Relaxed structures: YScAl2N4

Biaxial strain was applied to YScAl2N4 in the (001) plane. Positive strain is tensile. Indices refer to the conventional cell of the ordered crystal (P2/m). The atoms and the rest of the lattice relaxed, so that the only stress is the imposed one.

YScAl2N4 (P2/m), relaxed in LDA (VASP):
{"group": "P2/m", "cell": {"a": 5.286, "b": 3.095, "c": 5.361, "beta": 109.68}, "sites": [["Al", "1e", 0.5, 0.5, 0], ["Al", "1g", 0.5, 0, 0.5], ["N", "2m", 0.2786, 0, 0.7686], ["N", "2n", 0.2741, 0.5, 0.2495], ["Sc", "1a", 0, 0, 0], ["Y", "1f", 0, 0.5, 0.5]]}

YScAl2N4 (P2/m), -0.5% biaxial strain in the (001) plane, relaxed in LDA (VASP):
{"group": "P2/m", "cell": {"a": 5.259, "b": 3.079, "c": 5.369, "beta": 109.58}, "sites": [["Al", "1e", 0.5, 0.5, 0], ["Al", "1g", 0.5, 0, 0.5], ["N", "2m", 0.2786, 0, 0.7691], ["N", "2n", 0.2743, 0.5, 0.2499], ["Sc", "1a", 0, 0, 0], ["Y", "1f", 0, 0.5, 0.5]]}

YScAl2N4 (P2/m), -1% biaxial strain in the (001) plane, relaxed in LDA (VASP):
{"group": "P2/m", "cell": {"a": 5.233, "b": 3.064, "c": 5.378, "beta": 109.47}, "sites": [["Al", "1e", 0.5, 0.5, 0], ["Al", "1g", 0.5, 0, 0.5], ["N", "2m", 0.2787, 0, 0.7696], ["N", "2n", 0.2746, 0.5, 0.2503], ["Sc", "1a", 0, 0, 0], ["Y", "1f", 0, 0.5, 0.5]]}

YScAl2N4 (P2/m), -1.5% biaxial strain in the (001) plane, relaxed in LDA (VASP):
{"group": "P2/m", "cell": {"a": 5.206, "b": 3.048, "c": 5.386, "beta": 109.37}, "sites": [["Al", "1e", 0.5, 0.5, 0], ["Al", "1g", 0.5, 0, 0.5], ["N", "2m", 0.2787, 0, 0.7701], ["N", "2n", 0.2748, 0.5, 0.2506], ["Sc", "1a", 0, 0, 0], ["Y", "1f", 0, 0.5, 0.5]]}

YScAl2N4 (P2/m), -1.5% biaxial strain in the (001) plane, other dimensions held, relaxed in LDA (VASP):
{"group": "P2/m", "cell": {"a": 5.206, "b": 3.048, "c": 5.352, "beta": 109.4}, "sites": [["Al", "1e", 0.5, 0.5, 0], ["Al", "1g", 0.5, 0, 0.5], ["N", "2m", 0.2792, 0, 0.7697], ["N", "2n", 0.2749, 0.5, 0.2503], ["Sc", "1a", 0, 0, 0], ["Y", "1f", 0, 0.5, 0.5]]}
